Relaxed structures: NbWMo2Se8

In NbWMo2Se8, one Se atom in 16 (site 1 of 4) was replaced by As or Sb. All runs used one cell of 24 atoms, in which the atoms and the lattice relaxed.

As substituting for Se (site 1 of 4) in NbWMo2Se8 (Pmm2), 1 in 16, relaxed in r2SCAN+D3(BJ) (VASP):
24
Lattice="-6.6859 0 0 -3.3429 0.0086 5.7867 0 12.8849 0.0189" pbc="T T T"
Se -5.028 4.83 0.991
Se -1.658 4.83 0.991
Se -5.023 8.088 0.985
Se -1.663 8.088 0.985
Mo -5.015 12.867 0.992
Mo -1.671 12.867 0.992
Se -6.686 1.629 1.932
Se -3.343 1.629 1.933
W -3.343 6.464 1.951
Se -6.686 11.228 1.965
Se -3.343 11.228 1.958
W -6.686 6.468 2.055
Se -6.686 4.687 3.843
Se -3.343 4.783 3.835
Se -3.343 8.135 3.836
As -6.686 8.252 3.837
Mo -6.686 12.877 3.886
Mo -3.343 12.874 3.884
Nb -8.288 6.465 4.749
Nb -5.083 6.465 4.749
Se -8.36 1.634 4.83
Se -5.012 1.634 4.83
Se -8.355 11.234 4.849
Se -5.016 11.234 4.849

As substituting for Se (site 1 of 4) in NbWMo2Se8 (Pmm2), 1 in 16, relaxed in rev-vdW-DF2 (Quantum ESPRESSO):
24
Lattice="-6.6731 0 0 -3.3365 0.0054 5.7827 0 12.9442 0.0119" pbc="T T T"
Se -5.022 4.835 0.983
Se -1.651 4.835 0.983
Se -5.011 8.14 0.977
Se -1.662 8.14 0.977
Mo -5.005 12.925 0.985
Mo -1.668 12.925 0.985
Se -6.673 1.645 1.933
Se -3.337 1.646 1.933
W -3.337 6.495 1.94
Se -3.337 11.267 1.949
W -6.673 6.495 2.043
Se -6.673 11.268 1.956
Se -6.673 4.696 3.837
Se -3.337 4.793 3.832
Se -3.337 8.18 3.829
As -6.673 8.328 3.827
Mo -6.673 12.933 3.876
Mo -3.337 12.93 3.874
Se -8.343 1.649 4.828
Se -5.003 1.649 4.828
Nb -8.273 6.485 4.753
Nb -5.073 6.485 4.753
Se -8.34 11.272 4.839
Se -5.006 11.272 4.839

Sb substituting for Se (site 1 of 4) in NbWMo2Se8 (Pmm2), 1 in 16, relaxed in r2SCAN+D3(BJ) (VASP):
24
Lattice="-6.6429 0 0 -3.3215 -0.0025 5.7792 0 13.1501 -0.0056" pbc="T T T"
Mo -4.98 0.04 0.964
Mo -1.663 0.04 0.964
Se -5.003 4.866 0.977
Se -1.64 4.866 0.977
Se -4.979 8.159 0.986
Se -1.664 8.159 0.986
Se -6.643 1.682 1.93
Se -3.321 1.687 1.928
W -3.321 6.518 1.932
Se -6.643 11.541 1.914
Se -3.321 11.532 1.921
W -6.643 6.494 2.024
Mo -3.321 0.039 3.849
Se -6.643 4.732 3.829
Se -3.321 4.834 3.837
Se -3.321 8.199 3.814
Sb -6.643 8.647 3.815
Mo -6.643 0.029 3.852
Se -8.302 1.682 4.817
Se -4.984 1.682 4.817
Nb -8.228 6.482 4.766
Nb -5.058 6.482 4.766
Se -8.31 11.539 4.814
Se -4.976 11.539 4.814

Sb substituting for Se (site 1 of 4) in NbWMo2Se8 (Pmm2), 1 in 16, relaxed in rev-vdW-DF2 (Quantum ESPRESSO):
24
Lattice="-6.6326 0 0 -3.3163 -0.0031 5.768 0 13.2813 -0.007" pbc="T T T"
Mo -4.971 0.049 0.962
Mo -1.662 0.049 0.962
Se -4.996 4.898 0.972
Se -1.637 4.898 0.972
Se -4.969 8.24 0.984
Se -1.664 8.24 0.984
Se -6.633 1.709 1.926
Se -3.316 1.715 1.924
W -3.316 6.574 1.932
Se -6.633 11.662 1.906
Se -3.316 11.651 1.915
W -6.633 6.547 2.015
Mo -6.633 0.036 3.844
Mo -3.316 0.047 3.84
Se -6.633 4.762 3.822
Se -3.316 4.863 3.833
Se -3.316 8.281 3.806
Sb -6.633 8.746 3.807
Se -8.289 1.708 4.807
Se -4.977 1.708 4.807
Nb -8.218 6.537 4.758
Nb -5.047 6.537 4.758
Se -8.298 11.659 4.804
Se -4.967 11.659 4.804
